Relaxed structures: PtPdTe4

Films of PtPdTe4 were cut with (001) or (010) faces. Each has the bulk's composition, and bare surfaces. The in-plane lattice was held at the bulk's, and all atoms relaxed.

The (010) surface of PtPdTe4 (P21/c), 9.9 Å film, relaxed in PBEsol (VASP):
18
Lattice="6.566 0 0 -0.0957 6.5967 0 0 0 21.3746" pbc="T T F"
Te 0.952 1.01 6.509
Te 2.354 4.367 6.492
Pt 3.248 0.117 7.498
Pd 0.055 3.39 7.456
Te 4.076 2.599 8.037
Te 5.659 5.893 8.066
Te 0.803 2.461 9.888
Te 2.335 5.744 9.898
Pt 0 0 10.687
Pd 3.235 3.298 10.687
Te 4.136 0.853 11.476
Te 5.667 4.136 11.487
Te 0.811 0.704 13.309
Te 2.394 3.998 13.338
Pd 6.416 3.206 13.919
Pt 3.222 6.48 13.876
Te 4.116 2.23 14.883
Te 5.518 5.587 14.866
